Relaxed structures: CaReSbBi

In CaReSbBi, every Ca atom was replaced by Li, Sr, La or Eu. Each began in the structure of CaReSbBi, and the atoms and the lattice relaxed within its symmetry.

CaReSbBi (I4/mmm), unstable to distortion according to a learned potential, relaxed in PBE (CP2K):
{"group": "I4/mmm", "cell": {"a": 4.305, "c": 21.782}, "sites": [["Bi", "4e", 0, 0, 0.334], ["Ca", "4e", 0, 0, 0.1168], ["Re", "4d", 0, 0.5, 0.25], ["Sb", "4c", 0, 0.5, 0]]}

LaReSbBi (I4/mmm), unstable to distortion according to a learned potential, relaxed in PBE (CP2K):
{"group": "I4/mmm", "cell": {"a": 4.485, "c": 21.11}, "sites": [["Bi", "4e", 0, 0, 0.3301], ["La", "4e", 0, 0, 0.1199], ["Re", "4d", 0, 0.5, 0.25], ["Sb", "4c", 0, 0.5, 0]]}
